Crystal record: Sc5In3N8 (P4mm)

The starting structure is that of ScN (Fm-3m), with 3/8 of the Sc replaced by In in one ordered arrangement.

How was it computed?
We optimised the atoms and lattice with plane-wave r2SCAN in our DFT code, keeping the symmetry. For comparison we relaxed it with PBEsol (our DFT code), the machine-learned potential MACE-MPA-0+D3(BJ) and the hybrid HSE06 (our DFT code).

Computing times, on virtual CPUs of a shared AMD EPYC server
Method | k-points | One run
r2SCAN (our DFT code) | 8×8×1 | 44 s on 1 CPU
r2SCAN (VASP) | 8×8×1 | not given
PBEsol (our DFT code) | 8×8×1 | 25 s on 1 CPU
SCAN+rVV10 (VASP) | 8×8×1 | not given
r2SCAN+D3(BJ)-ATM (our DFT code) | 8×8×1 | 20 s on 1 CPU
DD-r2SCANH (our DFT code) | 4×4×1 | 71 s on 1 CPU
HSE06 (our DFT code) | 4×4×1 | 58 s on 1 CPU
HSE06 (VASP) | 4×4×1 | not given
MACE-MPA-0+D3(BJ) | n/a | under 1 s on 1 CPU
One run is the wall time to compute the 16-atom cell from scratch, at fixed geometry with those k-points, plus any analysis of its bands, orbitals and charges, which differs between methods. One run of DD-r2SCANH (our DFT code) leaves out the run for its permittivity. Semilocal runs correct the energies, forces and stresses of HSE06 (our DFT code) and HSE06 (VASP) for a coarse k-mesh, and a single run's time leaves them out.

Where are the atoms?
data_Sc5In3N8
_symmetry_space_group_name_H-M 'P4mm'
_symmetry_Int_Tables_number 99
_cell_length_a 3.221
_cell_length_b 3.221
_cell_length_c 18.306
_cell_angle_alpha 90
_cell_angle_beta 90
_cell_angle_gamma 90
loop_
_atom_site_label
_atom_site_fract_x
_atom_site_fract_y
_atom_site_fract_z
N1 0 0 0.1288
N2 0.5 0.5 0.2565
N3 0 0 0.3765
N4 0.5 0.5 0.4991
N5 0 0 0.6191
N6 0.5 0.5 0.7473
N7 0 0 0.8733
N8 0.5 0.5 0.9994
Sc1 0 0 0.2545
Sc2 0.5 0.5 0.3768
Sc3 0 0 0.4987
Sc4 0.5 0.5 0.6213
Sc5 0.5 0.5 0.8732
In1 0 0 0.0001
In2 0.5 0.5 0.1284
In3 0 0 0.7468

Sc has 6 N at 2.20 to 2.31 Å; In has 6 N at 2.28 to 2.36 Å.

What does the calculation predict?
Method | Formation energy (eV/atom) | Bulk modulus (GPa) | Shear modulus (GPa)
r2SCAN | −1.316 | n/a | n/a
PBEsol | −1.193 | 199 | 131
MACE-MPA-0+D3(BJ) | −1.245 | 192 | 128
HSE06 | −1.180 | n/a | n/a

LDA in the program GPAW has no result, as it didn't converge within the allowed steps.

What is known of its stability?
At 0 K, PBEsol finds no imaginary vibration at the zone centre.